Relaxed structures: HfTiS4

In HfTiS4, every Ti atom was replaced by Zr, Mo, Sn or Pt. Each began in the structure of HfTiS4, and the atoms and the lattice relaxed within its symmetry.

HfTiS4 (P2/m), relaxed in PBE+D3(BJ) (VASP):
{"group": "P2/m", "cell": {"a": 5.635, "b": 3.488, "c": 6.04, "beta": 90.06}, "sites": [["Hf", "1a", 0, 0, 0], ["S", "2m", 0.2518, 0, 0.3442], ["S", "2n", 0.259, 0.5, 0.8227], ["Ti", "1f", 0, 0.5, 0.5]]}

HfTiS4 (P2/m), relaxed in r2SCAN+rVV10 (VASP):
{"group": "P2/m", "cell": {"a": 5.791, "b": 3.524, "c": 6.102, "beta": 90.06}, "sites": [["Hf", "1a", 0, 0, 0], ["S", "2m", 0.242, 0, 0.3434], ["S", "2n", 0.2485, 0.5, 0.8236], ["Ti", "1f", 0, 0.5, 0.5]]}

HfTiS4 (P2/m), relaxed in rev-vdW-DF2 (CP2K):
{"group": "P2/m", "cell": {"a": 5.739, "b": 3.515, "c": 6.084, "beta": 90.04}, "sites": [["Hf", "1a", 0, 0, 0], ["S", "2m", 0.2472, 0, 0.3435], ["S", "2n", 0.2538, 0.5, 0.8235], ["Ti", "1f", 0, 0.5, 0.5]]}

HfZrS4 (P2/m), relaxed in PBE+D3(BJ) (VASP):
{"group": "P2/m", "cell": {"a": 5.735, "b": 3.615, "c": 6.263, "beta": 90.01}, "sites": [["Hf", "1a", 0, 0, 0], ["S", "2m", 0.2548, 0, 0.6693], ["S", "2n", 0.2536, 0.5, 0.1641], ["Zr", "1f", 0, 0.5, 0.5]]}

HfPtS4 (P2/m), relaxed in PBE+D3(BJ) (VASP):
{"group": "P2/m", "cell": {"a": 5.636, "b": 3.588, "c": 5.863, "beta": 92.29}, "sites": [["Hf", "1a", 0, 0, 0], ["Pt", "1f", 0, 0.5, 0.5], ["S", "2m", 0.247, 0, 0.6498], ["S", "2n", 0.2641, 0.5, 0.1806]]}

HfPtS4 (P2/m), relaxed in rev-vdW-DF2 (CP2K):
{"group": "P2/m", "cell": {"a": 5.756, "b": 3.606, "c": 5.91, "beta": 91.93}, "sites": [["Hf", "1a", 0, 0, 0], ["Pt", "1f", 0, 0.5, 0.5], ["S", "2m", 0.2435, 0, 0.6502], ["S", "2n", 0.2588, 0.5, 0.1782]]}

HfZrS4 (P2/m), held on the lattice of HfTiS4, relaxed in PBE+D3(BJ) (VASP):
{"group": "P2/m", "cell": {"a": 5.634, "b": 3.492, "c": 6.038, "beta": 90.05}, "sites": [["Hf", "1a", 0, 0, 0], ["S", "2m", 0.2683, 0, 0.3312], ["S", "2n", 0.2668, 0.5, 0.8361], ["Zr", "1f", 0, 0.5, 0.5]]}
